Crystal record: RhCo3O (Pm-3m)

This crystal was modelled from RhCo3N (Pm-3m) by replacing N by O.

PBEsol: plane-wave DFT (VASP), gave the structure
r2SCAN: meta-GGA DFT (VASP), relaxed for itself

Computing times, on virtual CPUs of a shared AMD EPYC server
Method | k-points | One run
PBEsol (VASP) | 10×10×10 | not given
r2SCAN (VASP) | 10×10×10 | not given
RPA@PBEsol (VASP) | n/a | not given
PBEsol+DMFT (w2dynamics) | 18×18×18 | 11 min on 8 CPUs
One run is the wall time to compute the 5-atom cell from scratch, at fixed geometry with those k-points, plus any analysis of its bands, orbitals and charges, which differs between methods. The RPA's time for a cell covers about twenty starts of its program, on the primitive cell and several k-meshes, which count as one run. DMFT's k-points and times are for primitive cells, which can have fewer atoms, and one run covers its bands and all the iterations of its loop.

The density of states is a broadened average over interpolated bands, and can be 20% or more from the value at the Fermi level itself. Bulk RhCo3O was computed with parallel spins. At its relaxed geometry under PBEsol, the lower of two antiparallel starts ends about 120 meV per magnetic atom higher, and no other order was tried.

Cubic, Pm-3m (No. 221), with a = 3.756 Å
O 1b (1/2, 1/2, 1/2)
Co 3c (0, 1/2, 1/2)
Rh 1a (0, 0, 0)

Formation energy (eV/atom): PBEsol gives −0.079, r2SCAN gives −0.149
Spin moment per atom (μB): PBEsol gives 1.12, r2SCAN gives 1.26
Volume per atom (Å³): PBEsol gives 10.60, r2SCAN gives 11.27
Bulk modulus (GPa): PBEsol gives 226
Density of states at E_F (states/eV per atom): PBEsol gives 1.30, r2SCAN gives 1.02
Shear modulus (GPa): PBEsol gives 89
Debye temperature from elasticity (K): PBEsol gives 470

It has no band gap in PBEsol, and the states at the Fermi level are mainly Co d and Rh d. The hybrid HSE06 in the program VASP has no result, as it failed a test of convergence. Dynamical mean-field theory (PBEsol+DMFT in w2dynamics; U = 8.1 eV and J = 0.88 eV on Co d; U = 4.5 eV and J = 0.67 eV on Rh d; a static U of 8 eV on O p) describes the paramagnet at 600 K. Such results depend on U and J, and some true Mott insulators stay metals. The paramagnet is a metal whose quasiparticles are damped, so its mass enhancement is rough. It has a mass enhancement of 3.4 and unscreened d moments of up to 1.1 μB.

The RPA's numerical error is about 5 meV per atom in a crystal with a clear gap and 15 in one without (40 in a magnetic metal), or at times three times that, so it doesn't resolve smaller differences. Its formation energies count from magnetic elements whose own energies can be 0.1 to 0.2 eV per atom off. In RPA@PBEsol (VASP), at the PBEsol geometry and so with some strain energy, this crystal's formation energy from the elements is −0.068 eV/atom.